Relaxed structures: Ru

Biaxial strain was applied to pure Ru in the (11-20) plane. Positive strain is tensile. The atoms and the rest of the lattice relaxed, so that the only stress is the imposed one.

Ru (P63/mmc), -1.2% biaxial strain in the (11-20) plane, relaxed in PBEsol (VASP):
{"group": "Cmcm", "cell": {"a": 2.713, "b": 4.607, "c": 4.192}, "sites": [["Ru", "4c", 0, 0.3325, 0.75]]}

Ru (P63/mmc), -1.2% biaxial strain in the (11-20) plane, relaxed in LDA (Quantum ESPRESSO):
{"group": "Cmcm", "cell": {"a": 2.698, "b": 4.58, "c": 4.167}, "sites": [["Ru", "4c", 0, 0.3325, 0.75]]}

Ru (P63/mmc), -1.2% biaxial strain in the (11-20) plane, relaxed in r2SCAN (VASP):
{"group": "Cmcm", "cell": {"a": 2.73, "b": 4.635, "c": 4.213}, "sites": [["Ru", "4c", 0, 0.3326, 0.75]]}

Ru (P63/mmc), -1.2% biaxial strain in the (11-20) plane, relaxed in WC (SIESTA):
{"group": "Cmcm", "cell": {"a": 2.724, "b": 4.625, "c": 4.21}, "sites": [["Ru", "4c", 0, 0.3326, 0.75]]}

Ru (P63/mmc), -2.4% biaxial strain in the (11-20) plane, relaxed in PBEsol (VASP):
{"group": "Cmcm", "cell": {"a": 2.738, "b": 4.551, "c": 4.141}, "sites": [["Ru", "4c", 0, 0.3316, 0.75]]}

Ru (P63/mmc), -2.4% biaxial strain in the (11-20) plane, relaxed in LDA (Quantum ESPRESSO):
{"group": "Cmcm", "cell": {"a": 2.723, "b": 4.525, "c": 4.116}, "sites": [["Ru", "4c", 0, 0.3316, 0.75]]}

Ru (P63/mmc), -2.4% biaxial strain in the (11-20) plane, relaxed in r2SCAN (VASP):
{"group": "Cmcm", "cell": {"a": 2.756, "b": 4.579, "c": 4.161}, "sites": [["Ru", "4c", 0, 0.3316, 0.75]]}

Ru (P63/mmc), -2.4% biaxial strain in the (11-20) plane, relaxed in WC (SIESTA):
{"group": "Cmcm", "cell": {"a": 2.75, "b": 4.569, "c": 4.158}, "sites": [["Ru", "4c", 0, 0.3316, 0.75]]}

Ru (P63/mmc), -3.6% biaxial strain in the (11-20) plane, relaxed in PBEsol (VASP):
{"group": "Cmcm", "cell": {"a": 2.769, "b": 4.495, "c": 4.09}, "sites": [["Ru", "4c", 0, 0.3302, 0.75]]}

Ru (P63/mmc), -3.6% biaxial strain in the (11-20) plane, relaxed in LDA (Quantum ESPRESSO):
{"group": "Cmcm", "cell": {"a": 2.754, "b": 4.469, "c": 4.065}, "sites": [["Ru", "4c", 0, 0.3302, 0.75]]}

Ru (P63/mmc), -3.6% biaxial strain in the (11-20) plane, relaxed in r2SCAN (VASP):
{"group": "Cmcm", "cell": {"a": 2.787, "b": 4.523, "c": 4.11}, "sites": [["Ru", "4c", 0, 0.3303, 0.75]]}

Ru (P63/mmc), -3.6% biaxial strain in the (11-20) plane, relaxed in WC (SIESTA):
{"group": "Cmcm", "cell": {"a": 2.781, "b": 4.513, "c": 4.107}, "sites": [["Ru", "4c", 0, 0.3302, 0.75]]}

Ru (P63/mmc), -3.6% biaxial strain in the (11-20) plane, other dimensions held, relaxed in PBEsol (VASP):
{"group": "Cmcm", "cell": {"a": 2.692, "b": 4.495, "c": 4.09}, "sites": [["Ru", "4c", 0, 0.3316, 0.75]]}

Ru (P63/mmc), -3.6% biaxial strain in the (11-20) plane, other dimensions held, relaxed in LDA (Quantum ESPRESSO):
{"group": "Cmcm", "cell": {"a": 2.677, "b": 4.469, "c": 4.065}, "sites": [["Ru", "4c", 0, 0.3316, 0.75]]}

Ru (P63/mmc), -3.6% biaxial strain in the (11-20) plane, other dimensions held, relaxed in r2SCAN (VASP):
{"group": "Cmcm", "cell": {"a": 2.709, "b": 4.523, "c": 4.11}, "sites": [["Ru", "4c", 0, 0.3317, 0.75]]}

Ru (P63/mmc), -3.6% biaxial strain in the (11-20) plane, other dimensions held, relaxed in WC (SIESTA):
{"group": "Cmcm", "cell": {"a": 2.703, "b": 4.513, "c": 4.107}, "sites": [["Ru", "4c", 0, 0.3317, 0.75]]}
